Hf2WTaO8 (Cmmm)

Hf2WTaO8 was modelled from Hf2WTiO8 (Cmmm; itself made from TiO2 by substitution) by replacing Ti by Ta.

Method
The geometry is from LDA (VASP, 520 eV cutoff) under symmetry constraints. Values from the machine-learned potential PET-OMat-S follow a separate relaxation.

Computing times, on virtual CPUs of a shared server
Method | k-points | One run
LDA (VASP) | 6×6×5 | 2.4 min on 2 CPUs
LAK (VASP) | 6×6×5 | 2.7 min on 8 CPUs
PET-OMat-S | n/a | under 1 s on 1 CPU
One run is the wall time to compute the 12-atom cell from scratch, at fixed geometry with those k-points, plus any analysis of its bands, orbitals and charges, which differs between methods.

Structure
The crystal is orthorhombic, Cmmm (No. 65), with a = 6.720 Å, b = 6.864 Å, c = 6.104 Å. Its sites are O 4g (0.297, 0, 0), 8n (0, 0.199, 0.248), 4h (0.296, 0, 1/2); Ta 2a (0, 0, 0); Hf 4l (0, 1/2, 0.251); W 2d (0, 0, 1/2).

Properties
Property | Method and value
Formation energy (eV/atom) | LDA gives −3.170
Volume per atom (Å³) | LDA gives 11.73, PET-OMat-S gives 12.67
Bulk modulus (GPa) | PET-OMat-S gives 213

It has no band gap in LDA, and the states at the Fermi level are mainly W d.

Stability
At 0 K, PET-OMat-S finds no imaginary vibration in a supercell of 48 atoms.